Crystal record: As4S3O (P1)

This crystal was derived from AsS (C2/m) by replacing 25% of the S by O in an ordered pattern.

Structure relaxed by rVV10 in our DFT code. Relaxed separately: r2SCAN+D3(BJ) (our DFT code).

Computing times, on virtual CPUs of a shared AMD EPYC server
Method | k-points | One run
rVV10 (our DFT code) | 7×7×6 | 2.9 min on 1 CPU
r2SCAN+D3(BJ) (our DFT code) | 7×7×6 | 2.2 min on 1 CPU
HSE06+D3(BJ) (VASP) | 6×6×6 | not given
One run is the wall time to compute the 8-atom cell from scratch, at fixed geometry with those k-points, plus any analysis of its bands, orbitals and charges, which differs between methods. HSE06+D3(BJ) (VASP) takes its exact exchange from every second k-point along each axis.

The formation energy's elemental references include the S8 molecule. The geometry comes from the rVV10 functional, which tends to make lattice constants too large, by up to about 3%.

Triclinic, P1 (No. 1), with a = 5.472 Å, b = 5.498 Å, c = 6.627 Å, α = 91.8°, β = 107.2°, γ = 105.9°
O (0.357, 0.975, 0.694)
S (0.781, 0.572, 0.722), (0.194, 0.441, 0.265), (0.705, 0.992, 0.350)
As (0.249, 0.850, 0.174), (0.734, 0.351, 0.171), (0.254, 0.671, 0.812), (0.727, 0.148, 0.812)

At 0 K, rVV10 finds no imaginary vibration at the zone centre.

Property | Method and value
Band gap (eV) | rVV10 gives 0.07, r2SCAN+D3(BJ) gives 0.56
Formation energy (eV/atom) | rVV10 gives −0.297, r2SCAN+D3(BJ) gives −0.271
Volume per atom (Å³) | rVV10 gives 22.74, r2SCAN+D3(BJ) gives 22.32
Bulk modulus (GPa) | rVV10 gives 25, r2SCAN+D3(BJ) gives 22
Harmonic-mean electron mass (m_e) | r2SCAN+D3(BJ) gives 0.486
Harmonic-mean hole mass (m_e) | r2SCAN+D3(BJ) gives 0.77
Shear modulus (GPa) | rVV10 gives 12, r2SCAN+D3(BJ) gives 14